Trigonal Pb3Si3C8 from first principles

This crystal was modelled from Ge3Si3C8 (R3m; itself made from C by substitution) by replacing Ge by Pb.

Method
Structure relaxed by r2SCAN in the program VASP. Relaxed separately: the machine-learned potential MACE-MPA-0.

Computing times, on virtual CPUs of a shared Intel Xeon server
Method | k-points | One run
r2SCAN (VASP) | 11×11×11 | 3.9 min on 8 CPUs
MS0 (VASP) | 11×11×11 | 4.8 min on 6 CPUs
HSE06 (VASP) | 6×6×6 | 1.8 h on 16 CPUs
MACE-MPA-0 | n/a | under 1 s on 1 CPU
One run is the wall time to compute the 14-atom cell from scratch, at fixed geometry with those k-points, plus any analysis of its bands, orbitals and charges, which differs between methods.

A machine-learned potential finds that this structure, once disturbed, distorts and gains at least 139 meV per atom. The formation energy's elemental references include diamond-cubic C.

Structure
The crystal is trigonal (R3m). Its primitive cell in extended XYZ format, in Å:
14
Lattice="1.6576 2.871 0 -1.6576 2.871 0 0 -1.914 19.191" pbc="T T T"
C 0 0 19.157
C 0 1.914 15.83
C 0 3.828 12.612
C 0 0 10.233
C 0 1.914 6.861
C 0 1.914 5.318
C 0 3.828 2.832
C 0 0 2.36
Si 0 0 0.495
Si 0 3.828 10.785
Si 0 3.828 4.69
Pb 0 0 16.829
Pb 0 1.914 13.616
Pb 0 0 7.92

Si has 4 C at 1.83 to 2.01 Å; Pb has 4 C at 2.16 to 2.33 Å.

Properties
Property | r2SCAN | MACE-MPA-0
Formation energy (eV/atom) | 1.047 | 0.960
Volume per atom (Å³) | 13.05 | 13.03
Bulk modulus (GPa) | n/a | 142

It has no band gap in r2SCAN.

Stability
At 0 K, MACE-MPA-0 finds it unstable, with imaginary vibration in a supercell of 56 atoms (down to 322i cm⁻¹). In r2SCAN it is unstable against its elements.